Trigonal MnP2O6 from first principles

The starting structure is that of MnAs2O6 (P-31m), with As replaced by P.

Method
The geometry is from PBEsol (Quantum ESPRESSO, 40 Ry cutoff) under symmetry constraints. Single-point runs followed with LDA+U (VASP; U = 3.9 eV on Mn d). Values from the machine-learned potential MACE-MPA-0 follow a separate relaxation.

Computing times, on virtual CPUs of a shared server
Method | k-points | One run
PBEsol (Quantum ESPRESSO) | 7×7×6 | 3.8 min on 1 CPU
LDA+U (VASP) | 7×7×6 | not given
MACE-MPA-0 | n/a | under 1 s on 1 CPU
One run is the wall time to compute the 9-atom cell from scratch, at fixed geometry with those k-points, plus any analysis of its bands, orbitals and charges, which differs between methods.

The formation energy's elemental references include antiferromagnetic fcc Mn and orthorhombic P. The spins were started parallel, and another order may lie lower.

Properties
Property | Method and value
Band gap (eV) | PBEsol gives 2.08, LDA+U gives 4.11
Formation energy (eV/atom) | PBEsol gives −1.981
Spin moment per atom (μB) | PBEsol gives 0.56, LDA+U gives 0.56
Volume per atom (Å³) | PBEsol gives 9.16, MACE-MPA-0 gives 9.61
Bulk modulus (GPa) | MACE-MPA-0 gives 159

In PBEsol the valence edge is mainly Mn d and O p; the conduction edge is mainly Mn d.

Stability
At 0 K, MACE-MPA-0 finds no imaginary vibration in a supercell of 72 atoms.

Structure
The crystal is trigonal, P-31m (No. 162), with a = 4.512 Å, c = 4.674 Å. Its sites are O 6k (0, 0.6251, 0.296); P 2d (1/3, 2/3, 1/2); Mn 1a (0, 0, 0). Mn has 6 O at 2.19 Å; P has 6 O at 1.71 Å.